Relaxed structures: Mg2Pd3As2

Films of Mg2Pd3As2 were cut with (010) or (100) faces. Each has the bulk's composition, and bare surfaces. Indices refer to the conventional cell of the ordered crystal (C2/m). The in-plane lattice was held at the bulk's, and all atoms relaxed.

The (010) surface of Mg2Pd3As2 (C2/m), 9.2 Å film, relaxed in r2SCAN:
35
Lattice="9.9191 0.0332 0 -1.8448 6.4005 0 0 0 20.3903" pbc="T T F"
As 8.206 0.275 6.347
As -0.131 6.158 6.347
Pd 4.037 3.217 6.593
Pd 5.899 1.071 6.722
Mg 0.433 2.118 6.747
Mg 7.641 4.315 6.747
Pd 2.175 5.363 6.722
Pd 0 0 8.314
Mg 3.536 0.977 8.309
Pd 8.101 2.129 8.307
As 5.763 2.918 8.295
As 2.312 3.516 8.295
Pd -0.027 4.304 8.307
Mg 4.538 5.457 8.309
As 8.211 0.18 10.195
Pd 5.878 1.134 10.195
Mg 0.3 2.27 10.195
Pd 4.037 3.217 10.195
Mg 7.774 4.164 10.195
Pd 2.197 5.3 10.195
As -0.137 6.254 10.195
Pd 0 0 12.077
Mg 3.536 0.977 12.081
Pd 8.101 2.129 12.083
As 5.763 2.918 12.095
As 2.312 3.516 12.095
Pd -0.027 4.304 12.083
Mg 4.538 5.457 12.081
Mg 0.433 2.118 13.644
Mg 7.641 4.315 13.644
Pd 5.899 1.071 13.668
Pd 2.175 5.363 13.668
Pd 4.037 3.217 13.797
As 8.206 0.275 14.043
As -0.131 6.158 14.043

The (010) surface of Mg2Pd3As2 (C2/m), 9.2 Å film, relaxed in PBEsol:
35
Lattice="9.9076 0.0008 0 -1.8634 6.3565 0 0 0 20.3903" pbc="T T F"
As 8.194 0.276 6.367
As -0.15 6.082 6.367
Pd 4.022 3.179 6.649
Pd 5.889 1.052 6.734
Mg 0.445 2.13 6.741
Mg 7.599 4.227 6.741
Pd 2.155 5.305 6.734
Pd 0 0 8.311
Mg 3.533 0.948 8.327
Pd 8.087 2.066 8.329
As 5.756 2.872 8.325
As 2.288 3.485 8.325
Pd -0.043 4.292 8.329
Mg 4.511 5.409 8.327
As 8.216 0.167 10.195
Pd 5.873 1.108 10.195
Mg 0.312 2.26 10.195
Pd 4.022 3.179 10.195
Mg 7.732 4.097 10.195
Pd 2.171 5.249 10.195
As -0.172 6.19 10.195
Pd 0 0 12.08
Mg 3.533 0.948 12.064
Pd 8.087 2.066 12.061
As 5.756 2.872 12.065
As 2.288 3.485 12.065
Pd -0.043 4.292 12.061
Mg 4.511 5.409 12.064
Mg 0.445 2.13 13.649
Mg 7.599 4.227 13.649
Pd 5.889 1.052 13.656
Pd 4.022 3.179 13.741
Pd 2.155 5.305 13.656
As 8.194 0.276 14.024
As -0.15 6.082 14.024

The (100) surface of Mg2Pd3As2 (C2/m), 9.5 Å film, relaxed in r2SCAN:
14
Lattice="3.7314 0 0 0 6.661 0 0 0 20.9996" pbc="T T F"
As 0 3.874 6.469
Pd 1.866 2.298 7.068
Mg 0 0.192 7.218
Pd 1.866 4.887 7.991
Mg 0 2.702 9.102
Pd 1.866 0.616 9.363
As 0 5.403 9.687
As 1.866 2.133 11.312
Pd 0 0.259 11.637
Mg 1.866 4.834 11.897
Pd 0 2.649 13.009
Mg 1.866 0.683 13.782
Pd 0 5.238 13.932
As 1.866 3.662 14.531

The (100) surface of Mg2Pd3As2 (C2/m), 9.5 Å film, relaxed in PBEsol:
14
Lattice="3.6953 0 0 0 6.624 0 0 0 20.9996" pbc="T T F"
As 0 3.826 6.474
Pd 1.848 2.269 7.088
Mg 0 0.193 7.194
Pd 1.848 4.851 7.987
Mg 0 2.68 9.118
Pd 1.848 0.588 9.373
As 0 5.381 9.682
As 1.848 2.113 11.318
Pd 0 0.282 11.627
Mg 1.848 4.814 11.881
Pd 0 2.643 13.012
Mg 1.848 0.677 13.805
Pd 0 5.225 13.912
As 1.848 3.668 14.526
